Crystal record: SrAgSH (P4/nmm)

This crystal was derived from SrAgSF (P4/nmm) by replacing F by H.

VASP relaxed the cell in r2SCAN, with PBE PAW potentials (H, S, Sr_sv, Ag), a 520 eV cutoff, Gaussian smearing of 0.02 eV. That geometry also served for the hybrid HSE06@PBE (GPAW). A copy was also relaxed with PBEsol (VASP) and the machine-learned potential SevenNet-0.

Computing times, on virtual CPUs of a shared AMD EPYC server
Method | k-points | One run
r2SCAN (VASP) | 7×7×3 | not given
PBEsol (VASP) | 7×7×3 | not given
LAK (VASP) | 7×7×3 | not given
HSE06@PBE (GPAW) | 4×4×2 | 2.7 min on 2 CPUs
SevenNet-0 | n/a | under 1 s on 1 CPU
One run is the wall time to compute the 8-atom cell from scratch, at fixed geometry with those k-points, plus any analysis of its bands, orbitals and charges, which differs between methods.

The formation energy's elemental references include the S8 molecule.

The crystal is tetragonal, P4/nmm (No. 129, origin choice 1), with a = 4.068 Å, c = 8.998 Å. Its sites are H 2a (0, 0, 0); S 2c (1/2, 0, 0.304); Sr 2c (0, 1/2, 0.156); Ag 2b (0, 0, 1/2). Sr has 4 H at 2.47 and 4 S at 3.17 Å.

Property | r2SCAN | HSE06@PBE | PBEsol | SevenNet-0
Band gap (eV) | 1.76 | 2.36 | 1.33 | n/a
Formation energy (eV/atom) | −0.936 | n/a | −0.825 | −0.799
Volume per atom (Å³) | 18.62 | n/a | 17.73 | 18.43
Bulk modulus (GPa) | n/a | n/a | n/a | 51
Harmonic-mean electron mass (m_e) | 0.301 | n/a | 0.247 | n/a

In r2SCAN the gap is direct; the valence edge is mainly S p and Ag d; the conduction edge is mainly Ag s, S p and S s.

At 0 K, SevenNet-0 finds no imaginary vibration in a supercell of 32 atoms.